Computed properties of TaTiZnGa (I-4m2)

TaTiZnGa was derived from ZrTiZnGa (I-4m2) by replacing Zr by Ta.

Method
Our DFT code relaxed the cell in r2SCAN, with our DFT code's soft PAW datasets, plane waves to 500 eV, Gaussian smearing of 0.1 eV. A copy was also relaxed with the hybrid HSE06 (our DFT code).

Computing times, on virtual CPUs of a shared AMD EPYC server
Method | k-points | One run
r2SCAN (our DFT code) | 12×12×12 | 82 s on 1 CPU
r2SCAN+SOC (our DFT code) | 12×12×12 | 2.1 min on 1 CPU
MS1 (VASP) | 12×12×12 | not given
HSE06 (our DFT code) | 10×10×10 | 49 s on 6 CPUs
HSE03+SOC (our DFT code) | 10×10×10 | 2.6 min on 16 CPUs
One run is the wall time to compute the 4-atom cell from scratch, at fixed geometry with those k-points, plus any analysis of its bands, orbitals and charges, which differs between methods.

The plasma energy is the unscreened one, from the bands' slopes on the Fermi surface, which was sampled on a fine grid of its own, and not on the k-mesh. It is not the plasmon's energy, which is shifted by transitions between bands. Among metals that have been measured, Drude fits to optical data mostly come within 10% of such values for simple and noble metals. They are up to about 40% lower for transition metals and their compounds, and lower still for strongly correlated ones. The mean over directions is a root mean square, and can be far from the value in any one direction: here the values in the basal plane and along c differ by a factor of up to 1.6. Spin-orbit coupling can matter with Ta: in tests on metals with 5d elements, it lowered the plasma energy by 5% typically and 17% at most. The resistivity is only the part that phonons cause in a perfect, ordered crystal, by the Boltzmann equation with harmonic phonons and no thermal expansion. In tests, half of 74 compounds measured 1.1 to 2 times r2SCAN's value, or 1.2 to 2.1 times PBEsol's, in part from their defects. A quarter measured more, carbides often several times as much, and a few about a third less than was computed. Spin-orbit coupling is left out, and can matter with Ta: in tests with Ta, W, Re, Ir and Pt, leaving it out put the resistivity 4 to 36% low. The mean over directions is the inverse of the mean conductivity, and is near a polycrystal's value. HSE06 tends to make a metal's bands too wide and its moments too large, so a GGA is often nearer to measurement.

Structure
The crystal is tetragonal (I-4m2). Its primitive cell in JSON:
{"lattice_angstrom": [[-1.9813, 1.9813, 3.9606], [1.9813, -1.9813, 3.9606], [1.9813, 1.9813, -3.9606]], "species": ["Ti", "Zn", "Ga", "Ta"], "fractional": [[0.5, 0.5, 0.0], [0.25, 0.75, 0.5], [0.75, 0.25, 0.5], [0.0, 0.0, 0.0]]}

Properties
Property | r2SCAN | HSE06
Formation energy (eV/atom) | −0.276 | −0.268
Volume per atom (Å³) | 15.55 | 15.70
Resistivity from phonons at 300 K (mean over directions), in μΩ cm | 22.5 | n/a
Drude plasma energy (mean over directions), in eV | 4.85 | n/a

It has no band gap in r2SCAN, and the states at the Fermi level are mainly Ta d and Ti d. It has none in HSE06 or HSE03+SOC either.

Stability
At 0 K, r2SCAN finds no imaginary vibration in a supercell of 256 atoms.